Computed properties of VCu2Al (Fm-3m)

VCu2Al was derived from VNi2Al (Fm-3m) by replacing Ni by Cu.

Structure relaxed by r2SCAN in the program VASP. Also run on that structure: rSCAN (Quantum ESPRESSO). Relaxed separately: PBEsol (VASP) and the machine-learned potential PET-OMat-S.

Computing times, on virtual CPUs of a shared Intel Xeon server
Method | k-points | One run
r2SCAN (VASP) | 10×10×10 | not given
PBEsol (VASP) | 10×10×10 | not given
r2SCAN+SOC (VASP) | 10×10×10 | not given
rSCAN (Quantum ESPRESSO) | 10×10×10 | 6.9 min on 12 CPUs
PET-OMat-S | n/a | under 1 s on 1 CPU
PBEsol+DMFT (w2dynamics) | 18×18×18 | not given
One run is the wall time to compute the 4-atom cell from scratch, at fixed geometry with those k-points, plus any analysis of its bands, orbitals and charges, which differs between methods. DMFT's k-points and times are for primitive cells, which can have fewer atoms, and one run covers its bands and all the iterations of its loop.

r2SCAN tends to overstate a metal's moments. Optical values are for the mean permittivity over polarisations, from direct transitions, broadened by 0.1 eV or more, and lack excitons, local fields and phonons. They have a k-mesh of their own (22×22×22), which can leave them a few per cent off. Free electrons have Gaussian fillings of 0.2 eV here, and an assumed damping of 0.1 eV. In tests on known metals, the reflectance of orange or red light was typically 5 points off, but up to 30 in coloured ones such as copper and gold. In tests on known crystals, the index and extinction at 193 nm were typically 0.1 off, and at times 0.6. Bulk VCu2Al was computed with parallel spins. At its relaxed geometry under PBEsol, the lower of two antiparallel starts ends about 25 meV per magnetic atom higher, and no other order was tried. That test may not hold for r2SCAN, which finds much larger moments.

The crystal is cubic (Fm-3m). Its primitive cell in fractional coordinates:
a, b, c = 4.179, 4.179, 4.179 Å; α, β, γ = 60°, 60°, 60°
Al 0.5 0.5 0.5
V 0 0 0
Cu 0.25 0.25 0.25
Cu 0.75 0.75 0.75

At 0 K, PBEsol finds no imaginary vibration at the zone centre.

Property | Method and value
Formation energy (eV/atom) | r2SCAN gives −0.093, PBEsol gives −0.039, PET-OMat-S gives −0.062
Spin moment per atom (μB) | r2SCAN gives 0.43, PBEsol gives 0.33, rSCAN gives 0.53
Volume per atom (Å³) | r2SCAN gives 12.90, PBEsol gives 12.68, PET-OMat-S gives 13.10
Reflectance at 589 nm (%) | r2SCAN gives 45.6, PBEsol gives 41.2
Refractive index at 589 nm | r2SCAN gives 2.51, PBEsol gives 2.85
Extinction coefficient at 193 nm | r2SCAN gives 2.74, PBEsol gives 2.54

It has no band gap in r2SCAN, and the states at the Fermi level are mainly V d. The hybrid HSE06 in the program VASP has no result, as it failed a test of convergence. Dynamical mean-field theory (PBEsol+DMFT in w2dynamics; U = 4.9 eV and J = 0.64 eV on V d) describes the paramagnet at 600 K. Such results depend on U and J. The paramagnet is a metal whose quasiparticles are damped, so its mass enhancement is rough. It has a mass enhancement of 3.0 and unscreened d moments of up to 1.8 μB.